Relaxed structures: PbS2

In strained PbS2, one Pb atom in 8 was replaced by Al or Sb. All runs used one cell of 24 atoms, in which the atoms and the lattice normal to the strained plane relaxed.

PbS2 (Ibam), under +1% of biaxial strain in the (100) plane, relaxed in LAK (VASP):
{"group": "Ibam", "cell": {"a": 6.131, "b": 6.378, "c": 7.536}, "sites": [["Pb", "4a", 0, 0, 0.25], ["S", "8j", 0.1174, 0.3841, 0]]}

Al substituting for Pb in PbS2 (Ibam), under +1% of biaxial strain in the (100) plane, 1 in 8, relaxed in PBEsol (VASP):
24
Lattice="6.2465 -0.041 6.0819 -6.0148 -0.041 5.8447 -0.1158 -7.4953 -5.9118" pbc="T T T"
S 0.512 -7.143 -3.417
S 0.802 -3.723 -1.994
S -0.504 -6.857 -1.603
S 2.253 -7.283 -0.368
Al 0.934 -5.331 -0.311
Pb -0.191 -2.004 0.021
S 2.579 -3.874 0.611
S 3.879 -7.364 0.935
S -0.433 -4.627 1.487
S 5.054 -3.671 2.343
Pb -2.955 -5.732 2.76
Pb -3.232 -1.908 3.034
Pb 2.953 -1.925 3.018
S 0.712 -4.115 3.162
Pb 3.183 -5.662 3.274
S -1.984 -3.86 4.967
S 3.662 -3.634 5.316
S -3.849 -0.185 5.283
Pb 0.001 -5.632 6.091
Pb 0.009 -1.873 6.116
S -2.294 -0.209 6.636
S 2.321 -3.761 6.888
S 0.823 -0.311 8.318
S -0.653 -0.282 9.771

Al substituting for Pb in PbS2 (Ibam), under +1% of biaxial strain in the (100) plane, 1 in 8, relaxed in PBE (SIESTA):
24
Lattice="6.2277 -0.0612 6.4661 -6.0329 -0.0604 6.2492 -0.0975 -7.4756 -6.2788" pbc="T T T"
S 0.566 -7.169 -3.496
S 0.809 -3.759 -2.136
S -0.477 -6.858 -1.66
Al 1.044 -5.336 -0.381
S 2.292 -7.342 -0.341
Pb -0.278 -2.038 -0.078
S 2.669 -3.839 0.535
S 3.837 -7.448 1.115
S -0.38 -4.68 1.421
S 5.027 -3.733 2.502
Pb -2.886 -5.688 2.918
Pb 2.852 -1.918 3.138
S 0.692 -4.084 3.166
Pb -3.216 -1.938 3.361
Pb 3.101 -5.715 3.552
S -1.858 -3.862 5.287
S 3.524 -3.621 5.618
S -3.887 -0.173 5.623
Pb -0.039 -5.675 6.728
Pb 0.038 -1.799 6.658
S -2.397 -0.204 7.106
S 2.301 -3.743 7.337
S 0.81 -0.308 9.012
S -0.788 -0.274 10.392

Sb substituting for Pb in PbS2 (Ibam), under +1% of biaxial strain in the (100) plane, 1 in 8, relaxed in PBEsol (VASP):
{"group": "F222", "cell": {"a": 11.966, "b": 12.261, "c": 15.072}, "sites": [["Pb", "4b", 0, 0, 0.5], ["Pb", "4c", 0.25, 0.25, 0.25], ["Pb", "4d", 0.25, 0.25, 0.75], ["Pb", "8g", 0, 0, 0.249], ["Pb", "8h", 0.25, 0.25, 0.0003], ["S", "16k", 0.0565, 0.1861, 0.1209], ["S", "16k", 0.0611, 0.1884, 0.6251], ["S", "16k", 0.1835, 0.0556, 0.881], ["S", "16k", 0.189, 0.0603, 0.3755], ["Sb", "4a", 0, 0, 0]]}

Sb substituting for Pb in PbS2 (Ibam), under +1% of biaxial strain in the (100) plane, 1 in 8, relaxed in LAK (VASP):
{"group": "F222", "cell": {"a": 12.261, "b": 12.827, "c": 15.072}, "sites": [["Pb", "4a", 0, 0, 0], ["Pb", "4c", 0.25, 0.25, 0.25], ["Pb", "4d", 0.25, 0.25, 0.75], ["Pb", "8g", 0, 0, 0.2541], ["Pb", "8h", 0.25, 0.25, 0.5009], ["S", "16k", 0.0566, 0.1918, 0.623], ["S", "16k", 0.0592, 0.1912, 0.1255], ["S", "16k", 0.1875, 0.0546, 0.3803], ["S", "16k", 0.1917, 0.0576, 0.8754], ["Sb", "4b", 0, 0, 0.5]]}

Sb substituting for Pb in PbS2 (Ibam), under +1% of biaxial strain in the (100) plane, 1 in 8, relaxed in PBE (SIESTA):
{"group": "F222", "cell": {"a": 12.261, "b": 12.603, "c": 15.072}, "sites": [["Pb", "4a", 0, 0, 0], ["Pb", "4c", 0.25, 0.25, 0.25], ["Pb", "4d", 0.25, 0.25, 0.75], ["Pb", "8g", 0, 0, 0.2511], ["Pb", "8h", 0.25, 0.25, 0.5003], ["S", "16k", 0.057, 0.187, 0.6213], ["S", "16k", 0.0608, 0.1891, 0.125], ["S", "16k", 0.1846, 0.0559, 0.3804], ["S", "16k", 0.1894, 0.0601, 0.8754], ["Sb", "4b", 0, 0, 0.5]]}
